Relaxed structures: HfNbSi2O8

In HfNbSi2O8, one Si atom in 6 (site 1 of 2) was replaced by Al, Ge or In. All runs used one cell of 36 atoms, in which the atoms and the lattice relaxed.

Al substituting for Si (site 1 of 2) in HfNbSi2O8 (I-4m2), 1 in 6, relaxed in PBE (VASP):
{"group": "I-4m2", "cell": {"a": 6.6, "c": 18.032}, "sites": [["Al", "2d", 0, 0.5, 0.75], ["Hf", "2a", 0, 0, 0], ["Hf", "4e", 0, 0, 0.3358], ["Nb", "2c", 0, 0.5, 0.25], ["Nb", "4f", 0, 0.5, 0.586], ["O", "8i", 0, 0.1833, 0.8946], ["O", "8i", 0, 0.185, 0.228], ["O", "8i", 0, 0.1856, 0.5595], ["O", "8i", 0, 0.3137, 0.6818], ["O", "8i", 0, 0.3174, 0.0209], ["O", "8i", 0, 0.3191, 0.3551], ["Si", "2b", 0, 0, 0.5], ["Si", "4e", 0, 0, 0.1672], ["Si", "4f", 0, 0.5, 0.0825]]}

Ge substituting for Si (site 1 of 2) in HfNbSi2O8 (I-4m2), 1 in 6, relaxed in PBE (VASP):
{"group": "I-4m2", "cell": {"a": 6.642, "c": 18.034}, "sites": [["Ge", "2b", 0, 0, 0.5], ["Hf", "2d", 0, 0.5, 0.75], ["Hf", "4f", 0, 0.5, 0.085], ["Nb", "2a", 0, 0, 0], ["Nb", "4e", 0, 0, 0.3309], ["O", "8i", 0, 0.1815, 0.1046], ["O", "8i", 0, 0.1816, 0.772], ["O", "8i", 0, 0.1864, 0.4318], ["O", "8i", 0, 0.3167, 0.3102], ["O", "8i", 0, 0.3173, 0.6452], ["O", "8i", 0, 0.3176, 0.9781], ["Si", "2c", 0, 0.5, 0.25], ["Si", "4e", 0, 0, 0.1662], ["Si", "4f", 0, 0.5, 0.5835]]}

In substituting for Si (site 1 of 2) in HfNbSi2O8 (I-4m2), 1 in 6, relaxed in PBE (VASP):
{"group": "I-4m2", "cell": {"a": 6.618, "c": 18.511}, "sites": [["Hf", "2a", 0, 0, 0], ["Hf", "4e", 0, 0, 0.3415], ["In", "2d", 0, 0.5, 0.75], ["Nb", "2c", 0, 0.5, 0.25], ["Nb", "4f", 0, 0.5, 0.5805], ["O", "8i", 0, 0.1819, 0.8958], ["O", "8i", 0, 0.1845, 0.2272], ["O", "8i", 0, 0.186, 0.5562], ["O", "8i", 0, 0.3066, 0.6695], ["O", "8i", 0, 0.3179, 0.022], ["O", "8i", 0, 0.3191, 0.356], ["Si", "2b", 0, 0, 0.5], ["Si", "4e", 0, 0, 0.1664], ["Si", "4f", 0, 0.5, 0.0832]]}
